Relaxed structures: InBO3

The amount of Si in InBO3 was varied, by putting it in place of one B atom in cells of 40 and 20 atoms. In each cell the atoms and the lattice relaxed.

Si substituting for B in InBO3 (R-3c), 12.5% Si, relaxed in r2SCAN (VASP):
{"group": "R3", "cell": {"a": 9.805, "c": 15.6}, "sites": [["B", "3a", 0, 0, 0.7526], ["B", "9b", 0.0002, 0.5001, 0.7492], ["B", "9b", 0.1637, 0.3341, 0.5828], ["In", "3a", 0, 0, 0.0002], ["In", "3a", 0, 0, 0.4986], ["In", "9b", 0.0015, 0.5023, 0.4995], ["In", "9b", 0.1729, 0.8253, 0.3347], ["O", "9b", 0.0036, 0.1419, 0.7515], ["O", "9b", 0.0051, 0.844, 0.2512], ["O", "9b", 0.0225, 0.3337, 0.5832], ["O", "9b", 0.0256, 0.1923, 0.0838], ["O", "9b", 0.0261, 0.6919, 0.0833], ["O", "9b", 0.0309, 0.8399, 0.5835], ["O", "9b", 0.1661, 0.475, 0.0803], ["O", "9b", 0.1698, 0.6954, 0.5824], ["Si", "3a", 0, 0, 0.276]]}

Si substituting for B in InBO3 (R-3c), 12.5% Si, relaxed in PBE (VASP):
{"group": "R3", "cell": {"a": 9.912, "c": 15.842}, "sites": [["B", "3a", 0, 0, 0.7527], ["B", "9b", 0.1639, 0.334, 0.5829], ["B", "9b", 0.1664, 0.8318, 0.0819], ["In", "3a", 0, 0, 0.0011], ["In", "3a", 0, 0, 0.4993], ["In", "9b", 0.0024, 0.5027, 0.4999], ["In", "9b", 0.1738, 0.8251, 0.335], ["O", "9b", 0.0006, 0.3569, 0.2492], ["O", "9b", 0.0037, 0.1413, 0.7517], ["O", "9b", 0.0047, 0.844, 0.2528], ["O", "9b", 0.026, 0.6918, 0.0838], ["O", "9b", 0.0273, 0.1949, 0.0845], ["O", "9b", 0.0309, 0.8392, 0.5834], ["O", "9b", 0.1698, 0.696, 0.583], ["O", "9b", 0.1704, 0.4774, 0.0773], ["Si", "3a", 0, 0, 0.2739]]}

Si substituting for B in InBO3 (R-3c), 25% Si, relaxed in r2SCAN (VASP):
{"group": "R32", "cell": {"a": 4.96, "c": 31.682}, "sites": [["B", "3b", 0, 0, 0.5], ["B", "6c", 0, 0, 0.2475], ["In", "6c", 0, 0, 0.1272], ["In", "6c", 0, 0, 0.3809], ["O", "9d", 0, 0.6805, 0], ["O", "9e", 0, 0.7209, 0.5], ["O", "18f", 0.0131, 0.2856, 0.7522], ["Si", "3a", 0, 0, 0]]}

Si substituting for B in InBO3 (R-3c), 25% Si, relaxed in PBE (VASP):
{"group": "R32", "cell": {"a": 5.011, "c": 32.161}, "sites": [["B", "3a", 0, 0, 0], ["B", "6c", 0, 0, 0.2523], ["In", "6c", 0, 0, 0.1189], ["In", "6c", 0, 0, 0.3728], ["O", "9d", 0, 0.7221, 0], ["O", "9e", 0, 0.6812, 0.5], ["O", "18f", 0.0143, 0.285, 0.252], ["Si", "3b", 0, 0, 0.5]]}
